Relaxed structures: Ti3Pt2PdZn2Al

Films of Ti3Pt2PdZn2Al with (010) faces were cut to different thicknesses. Each has the bulk's composition, and bare surfaces. Indices refer to the conventional cell of the ordered crystal (Amm2). On the hexagonal axes of the simpler crystal in which Al and Zn aren't told apart, (010) is of the type {10-10}. The in-plane lattice was held at the bulk's, and all atoms relaxed.

Ti3Pt2PdZn2Al (Amm2), relaxed in PBEsol:
{"group": "Amm2", "cell": {"a": 2.792, "b": 12.847, "c": 7.392}, "sites": [["Al", "2b", 0.5, 0, 0.3438], ["Pd", "2a", 0, 0, 0.6314], ["Pt", "4e", 0.5, 0.1635, 0.1394], ["Ti", "2a", 0, 0, 0.9978], ["Ti", "4d", 0, 0.1899, 0.4537], ["Zn", "4e", 0.5, 0.1486, 0.7831]]}

The (010) surface of Ti3Pt2PdZn2Al (Amm2), 6.4 Å film, relaxed in r2SCAN:
9
Lattice="2.8223 0 0 0 7.4204 0 0 0 17.8783" pbc="T T F"
Ti 0 0.394 6.629
Zn 1.411 5.31 6.779
Pt 1.411 2.663 6.991
Al 1.411 1.101 8.939
Ti 0 3.802 8.939
Pd 0 6.369 8.939
Pt 1.411 2.663 10.887
Zn 1.411 5.31 11.099
Ti 0 0.394 11.249

The (010) surface of Ti3Pt2PdZn2Al (Amm2), 6.4 Å film, relaxed in PBEsol:
9
Lattice="2.7915 0 0 0 7.3923 0 0 0 17.8783" pbc="T T F"
Ti 0 0.383 6.646
Zn 1.396 5.287 6.791
Pt 1.396 2.657 6.992
Al 1.396 1.107 8.939
Ti 0 3.791 8.939
Pd 0 6.349 8.939
Pt 1.396 2.657 10.886
Zn 1.396 5.287 11.087
Ti 0 0.383 11.233

The (010) surface of Ti3Pt2PdZn2Al (Amm2), 12.8 Å film, relaxed in r2SCAN:
18
Lattice="2.8223 0 0 0 7.4204 0 0 0 24.3016" pbc="T T F"
Ti 0 0.415 6.61
Zn 1.411 5.302 6.795
Pt 1.411 2.653 6.947
Ti 0 3.75 8.923
Pd 0 6.419 8.896
Al 1.411 1.131 8.961
Zn 1.411 5.332 10.831
Pt 1.411 2.666 11.019
Ti 0 0.34 11.406
Ti 0 4.05 12.896
Pt 1.411 6.376 13.282
Zn 1.411 1.621 13.47
Al 1.411 4.842 15.341
Ti 0 0.04 15.379
Pd 0 2.709 15.406
Pt 1.411 6.363 17.354
Zn 1.411 1.592 17.507
Ti 0 4.125 17.692

The (010) surface of Ti3Pt2PdZn2Al (Amm2), 12.8 Å film, relaxed in PBEsol:
18
Lattice="2.7915 0 0 0 7.3923 0 0 0 24.3016" pbc="T T F"
Ti 0 0.41 6.636
Zn 1.396 5.286 6.821
Pt 1.396 2.656 6.962
Ti 0 3.74 8.94
Pd 0 6.396 8.915
Al 1.396 1.137 8.966
Zn 1.396 5.298 10.847
Pt 1.396 2.652 11.027
Ti 0 0.327 11.394
Ti 0 4.023 12.908
Pt 1.396 6.348 13.274
Zn 1.396 1.602 13.455
Al 1.396 4.833 15.335
Ti 0 0.044 15.362
Pd 0 2.7 15.387
Pt 1.396 6.352 17.339
Zn 1.396 1.59 17.481
Ti 0 4.106 17.666

The (010) surface of Ti3Pt2PdZn2Al (Amm2), 19.3 Å film, relaxed in r2SCAN:
27
Lattice="2.8223 0 0 0 7.4204 0 0 0 30.7249" pbc="T T F"
Ti 0 0.414 6.599
Zn 1.411 5.304 6.786
Pt 1.411 2.652 6.936
Ti 0 3.755 8.91
Pd 0 6.424 8.886
Al 1.411 1.138 8.95
Zn 1.411 5.326 10.82
Pt 1.411 2.67 11.013
Ti 0 0.34 11.383
Ti 0 4.057 12.9
Pt 1.411 6.38 13.258
Zn 1.411 1.615 13.452
Pd 0 2.73 15.362
Al 1.411 4.854 15.362
Ti 0 7.42 15.362
Zn 1.411 1.615 17.273
Pt 1.411 6.38 17.467
Ti 0 4.057 17.825
Ti 0 0.34 19.342
Pt 1.411 2.67 19.712
Zn 1.411 5.326 19.905
Al 1.411 1.138 21.775
Ti 0 3.755 21.815
Pd 0 6.424 21.838
Pt 1.411 2.652 23.788
Zn 1.411 5.304 23.939
Ti 0 0.414 24.125

The (010) surface of Ti3Pt2PdZn2Al (Amm2), 19.3 Å film, relaxed in PBEsol:
27
Lattice="2.7915 0 0 0 7.3923 0 0 0 30.7249" pbc="T T F"
Ti 0 0.409 6.637
Zn 1.396 5.287 6.824
Pt 1.396 2.654 6.964
Ti 0 3.745 8.94
Pd 0 6.4 8.914
Al 1.396 1.141 8.97
Zn 1.396 5.299 10.846
Pt 1.396 2.659 11.03
Ti 0 0.331 11.389
Ti 0 4.032 12.918
Pt 1.396 6.355 13.265
Zn 1.396 1.602 13.452
Ti 0 0.009 15.362
Pd 0 2.718 15.362
Al 1.396 4.843 15.362
Zn 1.396 1.602 17.273
Pt 1.396 6.355 17.46
Ti 0 4.032 17.807
Ti 0 0.331 19.335
Pt 1.396 2.659 19.694
Zn 1.396 5.299 19.879
Al 1.396 1.141 21.754
Ti 0 3.745 21.785
Pd 0 6.4 21.811
Pt 1.396 2.654 23.761
Zn 1.396 5.287 23.901
Ti 0 0.409 24.088
